Computed properties of MgSn3O4 (P4/mmm)

MgSn3O4 was derived from CdSn3O4 (P4/mmm; itself made from Mg3ZnO4 by substitution) by replacing Cd by Mg.

Method
We optimised the atoms and lattice with plane-wave PBE in VASP, keeping the symmetry. For comparison we relaxed it with the machine-learned potential MACE-MPA-0.

Computing times, on virtual CPUs of a shared server
Method | k-points | One run
PBE (VASP) | 11×11×4 | 3.9 min on 1 CPU
MACE-MPA-0 | n/a | under 1 s on 1 CPU
One run is the wall time to compute the 8-atom cell from scratch, at fixed geometry with those k-points, plus any analysis of its bands, orbitals and charges, which differs between methods.

The cell's proportions changed by 29% as it relaxed. A machine-learned potential finds that this structure, once disturbed, distorts and gains at least 201 meV per atom.

Structure
The crystal is tetragonal (P4/mmm). Its primitive cell in JSON:
{"lattice_angstrom": [[3.3521, 0.0, 0.0], [0.0, 3.3521, 0.0], [0.0, 0.0, 12.5853]], "species": ["O", "O", "O", "O", "Mg", "Sn", "Sn", "Sn"], "fractional": [[0.0, 0.0, 0.1548], [0.5, 0.5, 0.0], [0.0, 0.0, 0.8452], [0.5, 0.5, 0.5], [0.0, 0.0, 0.0], [0.5, 0.5, 0.8094], [0.0, 0.0, 0.5], [0.5, 0.5, 0.1906]]}

Mg has 6 O at 1.95 to 2.37 Å.

Properties
Property | Method and value
Formation energy (eV/atom) | PBE gives −1.300, MACE-MPA-0 gives −1.434
Volume per atom (Å³) | PBE gives 17.68, MACE-MPA-0 gives 19.12

It has no band gap in PBE.

Stability
At 0 K, MACE-MPA-0 finds it unstable, with imaginary vibration at the zone centre (down to 217i cm⁻¹).